Relaxed structures: Zn3SeTe2

Biaxial strain was applied to Zn3SeTe2 in the (001) plane. Positive strain is tensile. Indices refer to the conventional cell of the ordered crystal (Cmc21). The atoms and the rest of the lattice relaxed, so that the only stress is the imposed one.

Zn3SeTe2 (Cmc21), +1.5% biaxial strain in the (001) plane, relaxed in PBE (GPAW):
{"group": "Cmc2_1", "cell": {"a": 4.318, "b": 22.375, "c": 6.927}, "sites": [["Se", "4a", 0, 0.4458, 0.6227], ["Te", "4a", 0, 0.1067, 0.6228], ["Te", "4a", 0, 0.2191, 0.126], ["Zn", "4a", 0, 0.1044, 0.009], ["Zn", "4a", 0, 0.2214, 0.5079], ["Zn", "4a", 0, 0.4502, 0.9866]]}

Zn3SeTe2 (Cmc21), +3% biaxial strain in the (001) plane, relaxed in PBE (GPAW):
{"group": "Cmc2_1", "cell": {"a": 4.382, "b": 22.706, "c": 6.875}, "sites": [["Se", "4a", 0, 0.4458, 0.8783], ["Te", "4a", 0, 0.1067, 0.879], ["Te", "4a", 0, 0.2192, 0.3759], ["Zn", "4a", 0, 0.1044, 0.4899], ["Zn", "4a", 0, 0.2215, 0.9906], ["Zn", "4a", 0, 0.4504, 0.5114]]}

Zn3SeTe2 (Cmc21), +4.5% biaxial strain in the (001) plane, relaxed in PBE (GPAW):
{"group": "Cmc2_1", "cell": {"a": 4.446, "b": 23.037, "c": 6.827}, "sites": [["Se", "4a", 0, 0.4459, 0.6209], ["Te", "4a", 0, 0.1067, 0.6194], ["Te", "4a", 0, 0.2192, 0.1225], ["Zn", "4a", 0, 0.1044, 0.011], ["Zn", "4a", 0, 0.2216, 0.5108], ["Zn", "4a", 0, 0.4505, 0.9904]]}

Zn3SeTe2 (Cmc21), +4.5% biaxial strain in the (001) plane, other dimensions held, relaxed in PBE (GPAW):
{"group": "Cmc2_1", "cell": {"a": 4.446, "b": 23.037, "c": 6.98}, "sites": [["Se", "4a", 0, 0.446, 0.6227], ["Te", "4a", 0, 0.1068, 0.6212], ["Te", "4a", 0, 0.2193, 0.1246], ["Zn", "4a", 0, 0.1045, 0.0091], ["Zn", "4a", 0, 0.2216, 0.5083], ["Zn", "4a", 0, 0.4505, 0.989]]}
